Relaxed structures from a DFT study of Cu on Ba's site in BaTiO3 (R3m)

They can include metastable forms and reference structures, such as a clean host or a free molecule. Learned potentials proposed many of the starting structures, and made any amorphous part.

A periodic cell (Ba11CuO36Ti12, charge -1), relaxed in r2SCAN:
60
Lattice="-5.6797 6.5584 -4.6628 2.8399 8.198 4.6628 5.6797 6.5584 -4.6628" pbc="T T T"
Ba 0.001 9.85 -6.984
O -2.834 9.797 -6.874
O 2.84 9.796 -6.878
O -1.417 12.294 -6.873
O 1.423 12.297 -6.879
O 0.007 14.763 -6.874
O 1.459 17.237 -6.88
Ti 0.007 13.109 -5.986
O -2.815 6.535 -4.562
Ba 0.001 6.549 -4.643
O 2.818 6.531 -4.561
O -1.397 9.024 -4.551
O 1.399 9.028 -4.553
O 4.273 9.047 -4.567
O -4.263 9.05 -4.566
O 0.003 11.444 -4.557
Ba -2.839 11.468 -4.646
Ba 2.847 11.478 -4.647
O -1.445 13.956 -4.567
O 1.445 13.954 -4.565
O 4.24 13.955 -4.552
Ba 0.001 16.404 -4.636
O 2.843 16.378 -4.551
O 1.393 18.842 -4.569
Ti -0.001 9.838 -3.554
Ti 5.682 9.761 -3.589
Ti 2.832 14.75 -3.561
Ba 0.003 3.288 -2.323
Ba -2.847 8.193 -2.323
Ba 2.864 8.181 -2.347
Ba -0.006 13.12 -2.321
Ba 5.683 13.103 -2.31
O -1.392 5.757 -2.22
O 1.397 5.761 -2.221
O 0.006 8.18 -2.219
O -1.441 10.683 -2.231
O 1.443 10.671 -2.226
O 4.226 10.673 -2.219
O -2.835 13.121 -2.195
O 2.837 13.096 -2.227
O -1.412 15.579 -2.198
O 1.394 15.584 -2.23
O 4.286 15.584 -2.224
Ti -0.003 6.536 -1.233
Ti -2.843 11.494 -1.205
Ti 2.842 11.477 -1.223
Ti -0.013 16.385 -1.203
Ti 5.687 16.385 -1.209
Ba -0.007 9.843 0.019
O 0.005 4.891 0.107
O 1.446 7.393 0.109
O 2.836 9.819 0.105
O -1.387 12.281 0.097
O 1.39 12.314 0.102
O 4.291 12.313 0.107
Ti 2.847 8.189 1.054
Ti -0.061 13.142 1.069
Ti 5.739 13.141 1.073
O 1.409 9.021 2.46
Cu 2.826 8.233 3.74

A periodic cell (Ba11CuO36Ti12, charge +1), relaxed in r2SCAN:
60
Lattice="-5.6797 6.5584 -4.6628 2.8399 8.198 4.6628 5.6797 6.5584 -4.6628" pbc="T T T"
Ba 0.025 9.871 -6.954
O 2.781 9.878 -6.994
O 1.394 12.315 -6.854
O -0.019 14.785 -6.896
O 1.425 17.274 -6.907
Ti 0.084 13.161 -5.947
Ti -2.746 8.267 -5.81
O -3.112 6.558 -4.622
Ba 0.014 6.556 -4.623
O 2.782 6.558 -4.608
O -1.491 8.944 -4.598
O 1.369 9.016 -4.583
O 4.217 9.052 -4.623
O -0.038 11.409 -4.576
Ba -2.816 11.482 -4.621
Ba 2.866 11.484 -4.627
O 1.404 13.96 -4.623
O 4.216 13.975 -4.58
Ba 0.02 16.385 -4.608
O 2.846 16.468 -4.591
Ti 5.695 9.768 -3.584
Ti 2.998 4.978 -3.493
Ti 0.116 9.85 -3.492
Ti 2.934 14.72 -3.462
Ti -2.758 4.854 -3.404
Ba 0.164 13.034 -2.441
Ba 0.025 3.261 -2.272
O -1.468 5.748 -2.324
Ba -2.847 8.182 -2.31
Ba 2.881 8.199 -2.317
O 1.379 10.611 -2.292
O 2.839 13.125 -2.285
Ba 5.713 13.106 -2.271
O 4.208 15.578 -2.278
O 2.784 3.243 -2.246
O 4.209 5.732 -2.245
O 1.365 5.762 -2.229
O -0.022 8.158 -2.226
O -1.483 10.714 -2.229
O 4.197 10.676 -2.219
O 1.332 15.578 -2.237
O -2.85 13.263 -2.078
Ti 0.071 6.557 -1.178
Ti -2.862 11.36 -1.158
Ti 2.964 11.494 -1.115
Ti 5.786 16.294 -1.113
Cu -1.808 14.152 -0.809
Ba 0.004 9.844 0.021
O 1.326 12.34 0.049
O 4.185 12.294 0.046
O -1.556 12.517 0.043
O 1.386 2.56 0.104
O -0.048 4.918 0.08
O 1.413 7.363 0.105
O 4.191 7.413 0.135
O 2.833 9.837 0.118
O 6.989 12.277 0.116
Ti 2.839 8.208 1.108
O 1.3 9.076 2.364
O 4.105 8.939 2.582

A periodic cell (Ba11CuO36Ti12, atomic moments summing to 0.9 μB), relaxed in r2SCAN:
60
Lattice="-5.6797 6.5584 -4.6628 2.8399 8.198 4.6628 5.6797 6.5584 -4.6628" pbc="T T T"
Ba 0.035 9.867 -6.96
O 2.798 9.877 -6.972
O -2.881 9.82 -6.911
O 1.391 12.316 -6.864
O -0.024 14.782 -6.893
O 1.417 17.25 -6.904
Ti 0.091 13.167 -5.926
Ti 2.959 8.11 -5.763
Ti -2.758 8.235 -5.806
O -3.021 6.57 -4.612
Ba 0 6.558 -4.618
O 2.777 6.565 -4.602
O -1.482 8.97 -4.611
O 1.37 9.02 -4.582
O 4.217 9.047 -4.612
O -0.037 11.422 -4.578
Ba -2.818 11.489 -4.616
Ba 2.867 11.488 -4.627
O 1.383 13.945 -4.627
O 4.207 13.969 -4.58
Ba 0.013 16.391 -4.6
O 2.825 16.441 -4.594
Ti 5.713 9.782 -3.564
Ti 2.999 4.97 -3.477
Ti 0.104 9.858 -3.5
Ti 2.935 14.736 -3.459
Ti -2.779 4.863 -3.435
Ba 0.126 13.054 -2.404
Ba 0.031 3.261 -2.278
O -1.461 5.741 -2.302
Ba -2.839 8.178 -2.32
Ba 2.874 8.202 -2.299
O 1.367 10.62 -2.296
O 2.823 13.125 -2.283
Ba 5.723 13.108 -2.272
O 4.206 15.571 -2.284
O 4.207 5.734 -2.247
O 1.366 5.762 -2.233
O -0.027 8.161 -2.234
O -1.486 10.695 -2.235
O 4.195 10.675 -2.227
O 1.345 15.586 -2.248
Ti 0.068 6.565 -1.18
Ti -2.84 11.392 -1.156
Ti 2.955 11.485 -1.111
Cu -1.895 14.199 -0.74
Ba 0.002 9.849 0.029
O 4.187 12.293 0.038
O 1.384 2.548 0.1
O -0.041 4.908 0.089
O 1.395 7.371 0.086
O 4.186 7.413 0.115
O 2.811 9.839 0.093
O 1.341 12.332 0.057
O 7 12.285 0.109
O -1.519 12.427 0.057
Ti 2.866 8.198 1.15
O 1.309 9.071 2.374
O 2.807 6.649 2.504
O 4.142 8.982 2.494

A periodic cell (Ba11CuO36Ti12, charge -1), relaxed in r2SCAN:
60
Lattice="-5.6797 6.5584 -4.6628 2.8399 8.198 4.6628 5.6797 6.5584 -4.6628" pbc="T T T"
O 2.797 9.827 -6.861
Ba -0.027 9.858 -6.95
O 1.414 17.253 -6.856
O -2.875 9.813 -6.847
O -1.468 12.309 -6.847
O 1.367 12.31 -6.839
Ti -0.046 13.093 -5.933
Ba -0.045 6.556 -4.609
Ba 2.804 11.478 -4.614
O -2.936 6.536 -4.536
O 2.765 6.555 -4.549
O -1.455 9.024 -4.531
O 1.342 9.046 -4.523
O 4.22 9.066 -4.547
O -0.05 11.463 -4.54
O 1.412 13.97 -4.536
O 4.199 13.971 -4.53
O 2.801 16.393 -4.528
Ti 5.635 9.725 -3.543
Ti -0.037 9.801 -3.517
Ti 2.815 14.757 -3.528
Ba -0.027 3.275 -2.279
Ba -2.887 8.187 -2.292
Ba 2.809 8.187 -2.302
Ba 0.017 13.091 -2.331
Ba 5.67 13.119 -2.279
O -1.446 5.768 -2.208
O 1.354 5.772 -2.204
O -0.042 8.205 -2.202
O 5.637 8.227 -2.193
O -1.494 10.702 -2.2
O 1.408 10.684 -2.198
O 4.192 10.685 -2.195
O 2.81 13.106 -2.196
O -2.871 13.152 -2.15
O -1.464 15.595 -2.183
O 1.346 15.596 -2.193
O 4.24 15.598 -2.2
Ti -0.034 6.505 -1.18
Ti -2.892 11.487 -1.176
Ti 2.826 11.471 -1.181
Ti -0.044 16.41 -1.191
Ti 5.695 16.36 -1.202
Cu -2.168 14.4 -0.603
Ba -0.042 9.849 0.037
O 1.368 2.514 0.128
O -0.045 4.931 0.107
Ba 2.797 4.927 0.057
O 1.408 7.402 0.135
O 4.19 7.412 0.138
O 2.802 9.831 0.131
Ba 5.641 9.845 0.057
O -1.446 12.311 0.129
O 1.344 12.332 0.139
O 4.25 12.321 0.132
O 7.023 12.288 0.13
Ti 2.8 8.198 1.142
Ti -0.073 13.119 1.139
Ti 5.709 13.164 1.092
O 1.341 9.058 2.416

A periodic cell (Ba11CuO36Ti12, charge -1), relaxed in r2SCAN:
60
Lattice="-5.6797 6.5584 -4.6628 2.8399 8.198 4.6628 5.6797 6.5584 -4.6628" pbc="T T T"
O -2.804 9.831 -6.956
O -1.301 12.322 -7.032
O 2.854 9.799 -6.942
O 1.469 12.325 -6.912
O 0.047 14.785 -6.93
Ti 0.053 13.154 -5.978
Ba -2.806 11.482 -4.731
Ba 2.872 11.479 -4.702
Ba 0.024 16.413 -4.685
O 2.818 6.541 -4.628
O -2.776 6.584 -4.621
O 1.409 9.048 -4.595
O 4.289 9.049 -4.631
O -4.232 9.064 -4.647
O -1.367 9.059 -4.587
O 0.022 11.47 -4.615
O 4.266 13.947 -4.622
O 1.462 13.967 -4.62
O 2.87 16.384 -4.596
Cu 2.722 20.396 -4.166
Ti 5.711 9.753 -3.659
Ti 0.028 9.85 -3.603
Ti 2.86 14.768 -3.603
Ba -2.811 8.213 -2.376
Ba 2.883 8.187 -2.383
O -2.819 13.096 -2.352
Ba 0.005 13.145 -2.365
Ba 5.709 13.114 -2.37
O -1.359 5.757 -2.288
O 1.448 5.754 -2.298
O 0.03 8.17 -2.265
O -4.195 10.675 -2.297
O -1.414 10.706 -2.255
O 1.459 10.676 -2.281
O 4.245 10.679 -2.279
O 2.856 13.098 -2.284
O -1.361 15.598 -2.335
O 1.421 15.592 -2.281
O 4.311 15.574 -2.282
Ba 2.866 17.957 -2.305
Ti 0.017 6.559 -1.264
Ti -2.845 11.528 -1.313
Ti 2.866 11.465 -1.282
Ti 5.772 16.346 -1.277
Ti -0.057 16.352 -1.276
O 0.03 4.889 0.044
O 1.463 7.398 0.04
O 4.253 7.402 0.009
O 2.852 9.829 0.043
Ba 0.009 9.859 -0.034
O 1.37 12.33 0.046
O 4.284 12.321 0.046
O 7.083 12.321 -0.004
Ba 2.852 14.77 -0.043
O -1.456 12.433 0.073
Ti 5.67 13.136 1.048
Ti -0.006 13.18 1.043
Ti 2.858 8.187 1.068
O 1.409 9.034 2.326
Ba 2.855 11.46 2.293

A periodic cell (Ba25CuO78Ti26, charge -1), relaxed in r2SCAN:
130
Lattice="-2.8399 11.4772 -4.6628 -8.5196 -1.6396 -9.3255 -5.6797 6.5584 9.3255" pbc="T T T"
O -9.92 4.107 -11.559
O -9.939 9.014 -11.552
Ti -11.36 9.833 -10.669
Ba -8.522 8.194 -9.325
O -8.519 3.237 -9.227
O -9.962 5.744 -9.228
O -11.357 8.166 -9.239
O -12.813 10.677 -9.237
O -9.906 10.677 -9.237
O -7.117 10.674 -9.23
O -14.206 13.098 -9.23
Ti -8.518 1.556 -8.274
Ti -11.354 6.563 -8.252
Ti -8.521 11.474 -8.246
Ba -8.518 4.902 -7
Ba -11.354 9.842 -7.011
Ba -5.676 9.84 -6.986
O -8.519 0.002 -6.89
O -9.971 2.464 -6.895
O -7.064 2.469 -6.891
O -11.36 4.89 -6.896
O -5.678 4.896 -6.894
O -12.802 7.395 -6.899
O -9.911 7.394 -6.894
O -7.12 7.392 -6.897
O -8.518 9.813 -6.9
O -12.758 12.313 -6.899
O -9.966 12.314 -6.893
Ti -11.35 3.264 -5.919
Ti -5.684 3.27 -5.912
Ti -8.505 8.201 -5.904
Ti -11.37 13.12 -5.901
Ba -8.518 1.631 -4.659
Ba -11.346 6.559 -4.662
Ba -5.678 6.561 -4.66
Ba -14.199 11.484 -4.657
Ba -8.519 11.473 -4.661
O -5.674 1.619 -4.564
O -9.915 4.11 -4.566
O -7.124 4.111 -4.562
O -4.232 4.112 -4.56
O -8.517 6.533 -4.564
O -12.756 9.029 -4.57
O -9.962 9.03 -4.565
O -7.067 9.036 -4.567
O -4.288 9.008 -4.581
O -11.362 11.448 -4.566
O -5.701 11.455 -4.582
O -15.593 13.928 -4.582
O -12.814 13.955 -4.567
O -9.92 13.951 -4.563
Ti -8.522 4.917 -3.574
Ti -2.835 4.915 -3.571
Ti -11.362 9.829 -3.574
Ti -5.616 9.872 -3.611
Ti -14.268 14.79 -3.61
Ba -11.366 3.282 -2.321
Ba -5.673 3.271 -2.323
Ba -14.2 8.195 -2.318
Ba -8.512 8.201 -2.329
Ba -2.837 8.216 -2.349
Ba -11.38 13.118 -2.334
Ba -5.659 13.099 -2.348
O -4.225 0.832 -2.233
O -2.834 3.245 -2.235
O -8.522 3.255 -2.234
O -12.78 5.741 -2.211
O -4.278 5.746 -2.232
O -9.974 5.751 -2.238
O -7.077 5.75 -2.233
O -11.366 8.163 -2.24
O -5.672 8.163 -2.232
O -12.802 10.664 -2.237
O -9.921 10.669 -2.234
O -7.129 10.681 -2.231
O -4.262 10.655 -2.227
O -14.208 13.078 -2.228
O -8.526 13.096 -2.232
O -12.757 15.6 -2.234
Ti -5.674 6.562 -1.253
Ti -8.517 11.472 -1.252
Ti -2.817 1.621 -1.219
Ti -11.385 6.542 -1.22
Ti -14.202 11.468 -1.244
Ba -8.526 4.916 -0.001
Ba -2.831 4.912 0.002
Ba -11.368 9.836 0.003
Ba -5.676 9.84 -0.006
Ba -8.521 14.748 0.007
O -4.284 2.471 0.102
O -1.411 2.481 0.081
O -11.338 4.899 0.08
O -5.68 4.89 0.1
O -12.783 7.403 0.08
O -9.917 7.394 0.1
O -7.124 7.394 0.1
O -4.234 7.388 0.097
O -8.521 9.816 0.101
O -12.754 12.311 0.102
O -9.966 12.312 0.101
O -7.083 12.315 0.097
O -11.361 14.734 0.096
Ti -5.68 3.275 1.088
Ti -8.525 8.198 1.086
Ti -11.355 13.117 1.089
Ti -5.679 13.117 1.077
Ba -11.381 6.544 2.315
Ba -5.678 6.556 2.318
Ba -8.521 11.49 2.342
O -7.125 4.114 2.428
O -4.242 4.108 2.43
O -8.521 6.539 2.428
O -9.956 9.03 2.432
O -7.073 9.035 2.429
O -5.68 11.456 2.426
O -9.914 13.964 2.426
O -7.13 13.964 2.428
O -8.521 16.4 2.452
Ti -8.535 4.914 3.406
Ti -5.678 9.844 3.412
Ti -8.519 14.788 3.445
Ba -8.526 8.2 4.671
O -7.073 5.755 4.757
O -4.285 5.754 4.759
O -5.677 8.176 4.755
O -7.117 10.669 4.76
O -8.519 13.089 4.764
Ti -5.677 6.556 5.713
O -7.106 7.381 7.108
Cu -5.704 6.58 8.434

A periodic cell (Ba25CuO78Ti26, charge +1), relaxed in r2SCAN:
130
Lattice="-2.8399 11.4772 -4.6628 -8.5196 -1.6396 -9.3255 -5.6797 6.5584 9.3255" pbc="T T T"
O -9.879 4.137 -11.537
O -9.918 9.035 -11.456
Ti -11.33 9.819 -10.618
Ba -8.483 8.199 -9.257
O -8.502 3.316 -9.242
O -9.927 5.769 -9.207
O -11.336 8.173 -9.192
O -12.77 10.664 -9.204
O -9.863 10.697 -9.187
O -7.072 10.663 -9.193
O -14.148 13.066 -9.217
Ti -8.492 1.489 -8.205
Ti -11.303 6.572 -8.21
Ti -8.465 11.476 -8.216
Ba -8.481 4.91 -6.954
Ba -11.299 9.835 -6.973
O -8.491 0.025 -6.87
O -9.936 2.476 -6.878
O -7.029 2.497 -6.851
O -11.327 4.886 -6.857
O -5.632 4.912 -6.868
O -9.879 7.387 -6.86
O -7.075 7.39 -6.857
O -8.47 9.809 -6.861
Ba -5.615 9.837 -6.924
O -12.691 12.289 -6.862
O -9.903 12.305 -6.852
O -12.777 7.396 -6.849
Ti -11.301 3.266 -5.896
Ti -5.643 3.275 -5.884
Ti -8.439 8.214 -5.861
Ti -11.264 13.099 -5.867
Ba -8.456 1.634 -4.634
Ba -11.284 6.549 -4.628
Ba -5.63 6.555 -4.614
Ba -14.143 11.46 -4.61
Ba -8.461 11.47 -4.62
O -5.672 11.48 -4.567
O -15.687 14.17 -4.57
O -5.624 1.627 -4.529
O -9.847 4.109 -4.547
O -7.057 4.119 -4.528
O -4.167 4.148 -4.534
O -8.469 6.53 -4.518
O -12.732 9.027 -4.541
O -9.937 9.033 -4.523
O -7.055 9.037 -4.536
O -4.304 8.985 -4.53
O -11.322 11.451 -4.525
O -9.897 13.935 -4.523
O -12.817 13.99 -4.546
Ti -5.564 9.864 -3.571
Ti -2.78 4.808 -3.46
Ti -8.428 4.926 -3.546
Ti -11.306 9.842 -3.543
Ti -14.083 14.695 -3.374
Ba -11.137 3.175 -2.411
Ba -5.611 3.268 -2.283
Ba -14.15 8.143 -2.254
Ba -8.442 8.213 -2.294
Ba -2.805 8.221 -2.295
Ba -11.311 13.099 -2.279
Ba -5.634 13.102 -2.312
O -14.204 13.163 -2.293
O -12.771 15.61 -2.27
O -4.185 0.853 -2.19
O -8.446 3.237 -2.197
O -2.795 3.322 -2.236
O -9.958 5.732 -2.182
O -7.046 5.748 -2.2
O -4.243 5.77 -2.206
O -11.354 8.132 -2.216
O -5.65 8.173 -2.186
O -12.779 10.681 -2.201
O -9.897 10.652 -2.193
O -7.102 10.688 -2.185
O -4.236 10.657 -2.2
O -8.494 13.09 -2.183
O -12.838 5.661 -2.041
Ti -2.73 1.535 -1.17
Ti -5.616 6.571 -1.216
Ti -8.475 11.478 -1.212
Ti -11.219 6.62 -1.13
Ti -14.173 11.346 -1.129
Cu -13.09 4.32 -0.776
Ba -8.445 4.909 0.042
Ba -2.812 4.915 0.048
Ba -5.633 9.835 0.038
Ba -8.462 14.734 0.046
O -4.264 2.488 0.147
O -1.386 2.517 0.099
O -11.56 4.928 0.091
O -5.655 4.889 0.139
O -9.925 7.325 0.118
O -4.211 7.388 0.135
O -12.754 7.483 0.134
Ba -11.321 9.847 0.057
O -8.498 9.783 0.146
O -12.725 12.332 0.114
O -9.932 12.315 0.142
O -7.047 12.297 0.149
O -11.341 14.738 0.113
O -7.106 7.389 0.152
Ti -5.624 3.276 1.122
Ti -11.331 13.114 1.111
Ti -5.618 13.093 1.103
Ti -8.422 8.228 1.178
Ba -11.347 6.552 2.373
Ba -5.616 6.556 2.372
Ba -8.481 11.471 2.388
O -9.855 14.013 2.435
O -7.112 4.114 2.477
O -4.217 4.112 2.471
O -8.483 6.519 2.482
O -9.922 9.023 2.457
O -7.058 9.008 2.461
O -5.645 11.444 2.466
O -7.077 14.007 2.47
O -8.459 16.545 2.634
Ti -8.444 4.932 3.488
Ti -5.605 9.861 3.473
Ti -8.485 14.646 3.534
Ba -8.488 8.191 4.715
O -7.035 5.71 4.805
O -4.243 5.744 4.845
O -5.609 8.162 4.825
O -7.076 10.676 4.795
O -8.439 13.196 4.757
Ti -5.639 6.559 5.786
O -7.135 7.425 7.055

A periodic cell (Ba25CuO78Ti26, atomic moments summing to 1 μB), relaxed in r2SCAN:
130
Lattice="-2.8399 11.4772 -4.6628 -8.5196 -1.6396 -9.3255 -5.6797 6.5584 9.3255" pbc="T T T"
O -9.872 4.127 -11.533
O -9.914 9.024 -11.465
Ti -11.321 9.835 -10.628
Ba -8.484 8.195 -9.264
O -8.49 3.287 -9.221
O -9.923 5.756 -9.198
O -11.333 8.16 -9.188
O -12.768 10.664 -9.201
O -9.862 10.691 -9.186
O -7.072 10.665 -9.194
O -14.15 13.069 -9.204
Ti -8.489 1.53 -8.234
Ti -11.3 6.57 -8.206
Ti -8.459 11.474 -8.216
Ba -8.48 4.906 -6.957
Ba -11.3 9.828 -6.972
O -8.486 0.015 -6.868
O -9.936 2.47 -6.865
O -7.025 2.488 -6.85
O -11.323 4.88 -6.85
O -5.631 4.902 -6.858
O -12.766 7.388 -6.85
O -9.872 7.384 -6.854
O -7.073 7.386 -6.856
O -8.471 9.807 -6.859
Ba -5.603 9.841 -6.932
O -12.697 12.292 -6.859
O -9.908 12.303 -6.851
Ti -11.304 3.262 -5.886
Ti -5.644 3.269 -5.883
Ti -8.435 8.212 -5.86
Ti -11.273 13.097 -5.866
Ba -8.457 1.628 -4.633
Ba -11.296 6.544 -4.622
Ba -5.63 6.557 -4.612
Ba -14.151 11.466 -4.615
Ba -8.46 11.47 -4.62
O -5.67 11.469 -4.559
O -5.623 1.622 -4.526
O -9.851 4.102 -4.534
O -7.063 4.111 -4.521
O -4.173 4.133 -4.528
O -8.47 6.524 -4.515
O -12.719 9.027 -4.533
O -9.929 9.026 -4.522
O -7.048 9.033 -4.533
O -4.287 8.991 -4.523
O -11.32 11.449 -4.524
O -9.895 13.936 -4.52
O -12.799 13.967 -4.524
O -15.631 14.062 -4.53
Ti -5.56 9.877 -3.569
Ti -2.786 4.841 -3.495
Ti -8.439 4.918 -3.54
Ti -11.306 9.833 -3.546
Ti -14.115 14.706 -3.43
Ba -11.192 3.202 -2.369
Ba -5.612 3.268 -2.278
Ba -14.145 8.153 -2.273
Ba -8.45 8.206 -2.294
Ba -2.798 8.214 -2.301
Ba -11.312 13.101 -2.278
Ba -5.625 13.102 -2.319
O -4.186 0.846 -2.194
O -8.46 3.239 -2.188
O -2.79 3.299 -2.225
O -9.947 5.735 -2.181
O -7.042 5.744 -2.191
O -4.24 5.76 -2.197
O -11.334 8.138 -2.204
O -5.645 8.161 -2.178
O -12.769 10.675 -2.199
O -9.888 10.657 -2.191
O -7.097 10.683 -2.185
O -4.229 10.657 -2.192
O -14.177 13.125 -2.241
O -8.489 13.091 -2.183
O -12.749 15.592 -2.231
O -12.787 5.698 -2.083
Ti -2.728 1.569 -1.193
Ti -11.269 6.579 -1.158
Ti -5.618 6.566 -1.207
Ti -14.166 11.398 -1.172
Ti -8.472 11.477 -1.213
Cu -13.19 4.359 -0.675
Ba -8.466 4.909 0.044
Ba -2.8 4.913 0.043
Ba -11.322 9.842 0.047
Ba -5.636 9.827 0.037
O -4.261 2.483 0.15
O -1.384 2.509 0.098
O -11.453 4.906 0.136
O -5.652 4.885 0.147
O -9.901 7.356 0.128
O -4.203 7.382 0.142
O -12.749 7.459 0.131
O -8.489 9.792 0.144
O -12.717 12.319 0.128
O -9.925 12.313 0.147
O -7.041 12.298 0.143
O -11.331 14.73 0.128
Ba -8.468 14.744 0.056
O -7.099 7.384 0.151
Ti -5.623 3.272 1.125
Ti -8.461 8.205 1.14
Ti -11.324 13.113 1.119
Ti -5.62 13.09 1.107
Ba -11.345 6.545 2.36
Ba -5.628 6.553 2.378
Ba -8.477 11.471 2.381
O -7.104 4.107 2.48
O -4.212 4.106 2.474
O -8.485 6.518 2.477
O -9.919 9.026 2.461
O -7.042 9.019 2.467
O -5.639 11.443 2.466
O -9.857 13.984 2.455
O -7.08 13.982 2.476
O -8.473 16.472 2.586
Ti -8.459 4.922 3.471
Ti -5.619 9.839 3.457
Ti -8.477 14.677 3.522
Ba -8.476 8.189 4.705
O -7.028 5.724 4.805
O -4.239 5.74 4.837
O -5.616 8.156 4.816
O -7.074 10.676 4.796
O -8.457 13.146 4.775
Ti -5.627 6.545 5.802
O -7.117 7.418 7.071

A periodic cell (Ba11CuO36Ti12, charge -1), relaxed in r2SCAN:
60
Lattice="-5.6797 6.5584 -4.6628 2.8399 8.198 4.6628 5.6797 6.5584 -4.6628" pbc="T T T"
O -2.847 9.831 -6.917
O 2.825 9.814 -6.901
O -1.392 12.314 -6.921
O 1.42 12.304 -6.9
O 0 14.747 -6.919
O 1.43 17.229 -6.913
Ti 0.009 13.111 -5.979
Ba -0.007 6.562 -4.654
Cu 4.926 7.005 -4.68
O 2.897 6.53 -4.56
O -2.83 6.564 -4.588
O -1.383 9.045 -4.564
O 1.417 9.026 -4.575
O 4.324 8.997 -4.571
O -4.25 9.07 -4.59
O 0.004 11.455 -4.586
Ba 2.845 11.479 -4.644
O 1.43 13.953 -4.587
O 4.222 13.959 -4.564
O 2.83 16.37 -4.559
Ti -0.023 9.847 -3.57
Ti 5.725 9.806 -3.57
Ti 2.809 14.763 -3.579
Ba -0.018 3.286 -2.329
Ba -2.849 8.217 -2.341
Ba 2.832 8.208 -2.309
O -2.853 13.099 -2.264
Ba -0.03 13.133 -2.336
Ba 5.68 13.127 -2.323
O -1.404 15.605 -2.267
Ba 2.812 18.05 -2.347
O -1.398 5.773 -2.233
O 1.398 5.774 -2.237
O -0.002 8.19 -2.236
O -1.448 10.691 -2.248
O 1.434 10.68 -2.242
O 4.214 10.682 -2.235
O 2.825 13.11 -2.234
O 1.373 15.596 -2.243
O 4.276 15.593 -2.233
Ti 5.639 16.423 -1.254
Ti -0.007 6.545 -1.235
Ti 2.824 11.482 -1.233
Ti -2.857 11.56 -1.228
Ti -0.081 16.359 -1.238
Ba 2.843 4.932 0.001
Ba 5.663 9.835 -0.005
Ba -0.013 9.852 -0.006
O -0.004 4.902 0.09
O 1.433 7.41 0.104
O 4.21 7.414 0.086
O 2.823 9.839 0.099
O -1.413 12.298 0.073
O 1.363 12.34 0.09
O 4.28 12.325 0.094
O 7.063 12.274 0.06
Ti -0.088 13.174 1.041
Ti 2.819 8.205 1.127
Ti 5.719 13.095 1.085
O 1.402 9.035 2.435

A periodic cell (Ba11CuO36Ti12, net moment 1 μB), relaxed in HSE06:
60
Lattice="-5.6797 6.5584 -4.6628 2.8399 8.198 4.6628 5.6797 6.5584 -4.6628" pbc="T T T"
Ba 0.04 9.872 -6.977
O 2.79 9.878 -6.958
O -2.889 9.793 -6.887
O -0.033 14.781 -6.872
O 1.444 17.269 -6.864
O 1.364 12.337 -6.825
Ti 0.08 13.196 -5.958
Ti -2.737 8.243 -5.831
Ba 0.007 6.563 -4.653
O -2.998 6.554 -4.583
O 2.767 6.563 -4.6
O -1.489 8.965 -4.592
O 1.337 9.029 -4.564
O 4.197 9.061 -4.618
O -0.052 11.403 -4.56
Ba -2.832 11.47 -4.633
Ba 2.858 11.5 -4.644
O 1.393 13.961 -4.603
O 4.194 13.976 -4.552
Ba 0.033 16.397 -4.608
O 2.838 16.424 -4.566
Ti 5.681 9.785 -3.626
Ti 3.025 5.021 -3.511
Ti 0.112 9.881 -3.529
Ti 2.942 14.765 -3.517
Ba 0.156 13.047 -2.429
Ba 0.046 3.245 -2.305
O -1.45 5.748 -2.273
Ba -2.852 8.176 -2.349
Ba 2.859 8.225 -2.315
O 1.351 10.613 -2.29
O 2.822 13.094 -2.261
Ba 5.739 13.11 -2.297
O 4.201 15.567 -2.277
O 4.19 5.744 -2.24
O 1.345 5.765 -2.218
O -0.031 8.134 -2.208
O -1.496 10.691 -2.211
O 4.185 10.672 -2.211
O 1.332 15.591 -2.222
O -2.859 13.184 -2.13
Ti 0.055 6.568 -1.236
Ti -2.827 11.391 -1.2
Ti 2.991 11.519 -1.152
Ti 5.79 16.324 -1.151
Cu -1.841 14.173 -0.746
Ba 0.027 9.838 0.012
O 4.173 12.282 0.028
O 1.356 2.556 0.12
O -0.056 4.881 0.118
O 1.418 7.365 0.11
O 4.188 7.402 0.129
O 2.821 9.805 0.116
O 1.326 12.335 0.096
O 6.981 12.3 0.137
O -1.492 12.42 0.092
Ti 2.882 8.187 1.106
Ti 0.073 13.049 1.199
O 1.283 9.083 2.397
O 4.152 8.967 2.511

A periodic cell (Ba11CuO36Ti12, charge -1), relaxed in HSE06:
60
Lattice="-5.6797 6.5584 -4.6628 2.8399 8.198 4.6628 5.6797 6.5584 -4.6628" pbc="T T T"
O -2.834 9.776 -6.858
O 2.837 9.778 -6.858
O -1.408 12.299 -6.858
O 1.413 12.3 -6.86
O 0.002 14.752 -6.864
O 1.479 17.245 -6.856
Ti 0.003 13.114 -6.026
Ba -2.844 11.463 -4.666
Ba 2.849 11.474 -4.665
O -2.81 6.525 -4.552
O -4.272 9.062 -4.553
O 1.38 18.846 -4.553
O 2.814 6.521 -4.546
O -1.384 9.031 -4.532
O 1.387 9.035 -4.531
O 4.28 9.06 -4.549
O 0.001 11.429 -4.544
O 1.463 13.964 -4.543
O 4.228 13.96 -4.528
O 2.847 16.362 -4.532
Ti -0.002 9.838 -3.596
Ti 5.682 9.761 -3.628
Ti 2.836 14.752 -3.597
Ba 2.852 8.186 -2.365
Ba -2.851 8.192 -2.35
Ba -0.008 13.118 -2.345
Ba 5.686 13.105 -2.333
Ba 2.843 18.044 -2.347
O -1.382 5.766 -2.195
O 1.384 5.765 -2.197
O -0.001 8.166 -2.199
O -1.452 10.688 -2.209
O 1.451 10.682 -2.205
O 4.212 10.681 -2.195
O -2.833 13.102 -2.201
O 2.836 13.084 -2.207
O -1.399 15.583 -2.203
O 1.38 15.592 -2.208
O 4.302 15.593 -2.198
Ti -0.002 6.545 -1.266
Ti 2.84 11.48 -1.258
Ti 5.696 16.385 -1.252
Ti -2.839 11.498 -1.246
Ti -0.017 16.382 -1.25
Ba -0.002 9.842 -0.001
Ba 5.684 9.848 -0.004
Ba 2.841 14.744 0.002
O 0.004 4.876 0.131
O 1.458 7.397 0.124
O 4.221 7.405 0.105
O 2.836 9.804 0.12
O -1.372 12.286 0.112
O 1.378 12.322 0.129
O 4.304 12.319 0.131
Ti 2.845 8.191 1.031
Ti 5.741 13.149 1.033
Ti -0.06 13.152 1.031
Ba 2.838 11.483 2.321
O 1.402 9.026 2.466
Cu 2.832 8.216 3.819
